Relaxed structures: Sr3Fe2O5Br2

A uniaxial stress strained Sr3Fe2O5Br2 along [001]. Positive strain is tensile. The atoms and the rest of the lattice relaxed, so that the only stress is the imposed one.

Sr3Fe2O5Br2 (I4/mmm), spin-polarized, relaxed in PBE+D3(BJ) (VASP):
{"group": "I4/mmm", "cell": {"a": 3.925, "c": 25.558}, "sites": [["Br", "4e", 0, 0, 0.2998], ["Fe", "4e", 0, 0, 0.4256], ["O", "2b", 0, 0, 0.5], ["O", "8g", 0, 0.5, 0.0819], ["Sr", "2a", 0, 0, 0], ["Sr", "4e", 0, 0, 0.1448]]}

Sr3Fe2O5Br2 (I4/mmm), +0.75% uniaxial strain along [001], spin-polarized, relaxed in PBE+D3(BJ) (VASP):
{"group": "I4/mmm", "cell": {"a": 3.921, "c": 25.747}, "sites": [["Br", "4e", 0, 0, 0.3005], ["Fe", "4e", 0, 0, 0.426], ["O", "2b", 0, 0, 0.5], ["O", "8g", 0, 0.5, 0.0815], ["Sr", "2a", 0, 0, 0], ["Sr", "4e", 0, 0, 0.1441]]}

Sr3Fe2O5Br2 (I4/mmm), +1.5% uniaxial strain along [001], spin-polarized, relaxed in PBE+D3(BJ) (VASP):
{"group": "I4/mmm", "cell": {"a": 3.918, "c": 25.939}, "sites": [["Br", "4e", 0, 0, 0.3013], ["Fe", "4e", 0, 0, 0.4265], ["O", "2b", 0, 0, 0.5], ["O", "8g", 0, 0.5, 0.0811], ["Sr", "2a", 0, 0, 0], ["Sr", "4e", 0, 0, 0.1433]]}

Sr3Fe2O5Br2 (I4/mmm), +2.25% uniaxial strain along [001], spin-polarized, relaxed in PBE+D3(BJ) (VASP):
{"group": "I4/mmm", "cell": {"a": 3.915, "c": 26.131}, "sites": [["Br", "4e", 0, 0, 0.3021], ["Fe", "4e", 0, 0, 0.4269], ["O", "2b", 0, 0, 0.5], ["O", "8g", 0, 0.5, 0.0806], ["Sr", "2a", 0, 0, 0], ["Sr", "4e", 0, 0, 0.1425]]}

Sr3Fe2O5Br2 (I4/mmm), +2.25% uniaxial strain along [001], other dimensions held, spin-polarized, relaxed in PBE+D3(BJ) (VASP):
{"group": "I4/mmm", "cell": {"a": 3.925, "c": 26.131}, "sites": [["Br", "4e", 0, 0, 0.3024], ["Fe", "4e", 0, 0, 0.427], ["O", "2b", 0, 0, 0.5], ["O", "8g", 0, 0.5, 0.0805], ["Sr", "2a", 0, 0, 0], ["Sr", "4e", 0, 0, 0.1423]]}
